Crystal record: SrCaBa2Zr4O12 (I4/mmm)

This crystal was built from SrPbHf2O6 (P4/mmm; itself made from SrTiO3 by substitution) by replacing Pb by Ba, then replacing Hf by Zr, then replacing 50% of the Sr by Ca in an ordered pattern.

Method
The geometry is from PBEsol (VASP, 520 eV cutoff) under symmetry constraints. Single-point runs followed with the hybrid r2SCANh (VASP). Values from the machine-learned potential MACE-MPA-0 follow a separate relaxation.

Computing times, on virtual CPUs of a shared server
Method | k-points | One run
PBEsol (VASP) | 4×4×4 | 3.9 min on 2 CPUs
LAK (VASP) | 4×4×4 | 4.1 min on 6 CPUs
r2SCANh (VASP) | 2×2×2 | 6.1 min on 6 CPUs
MACE-MPA-0 | n/a | under 1 s on 1 CPU
One run is the wall time to compute the 20-atom cell from scratch, at fixed geometry with those k-points, plus any analysis of its bands, orbitals and charges, which differs between methods.

A machine-learned potential finds that this structure, once disturbed, distorts and gains at least 24 meV per atom.

Properties
Method | Band gap (eV) | Formation energy (eV/atom) | Volume per atom (Å³) | Harmonic-mean electron mass (m_e)
PBEsol | 3.19 | −3.346 | 14.33 | 0.484
r2SCANh | 4.63 | n/a | n/a | n/a
MACE-MPA-0 | n/a | −3.334 | 15.00 | n/a

In PBEsol the gap is nearly direct in this ordered cell; the valence edge is mainly O p; the conduction edge is mainly Zr d.

Stability
At 0 K, MACE-MPA-0 finds it unstable, with imaginary vibration at the zone centre (down to 144i cm⁻¹).

Structure
data_SrCaBa2Zr4O12
_symmetry_space_group_name_H-M 'I4/mmm'
_symmetry_Int_Tables_number 139
_cell_length_a 5.875
_cell_length_b 5.875
_cell_length_c 16.609
_cell_angle_alpha 90
_cell_angle_beta 90
_cell_angle_gamma 90
loop_
_atom_site_label
_atom_site_fract_x
_atom_site_fract_y
_atom_site_fract_z
O1 0.249 0.249 0.1207
O2 0 0.5 0
O3 0 0.5 0.25
Ca1 0 0 0
Sr1 0 0 0.5
Zr1 0 0.5 0.1229
Ba1 0 0 0.2492

Zr has 6 O at 2.04 to 2.11 Å.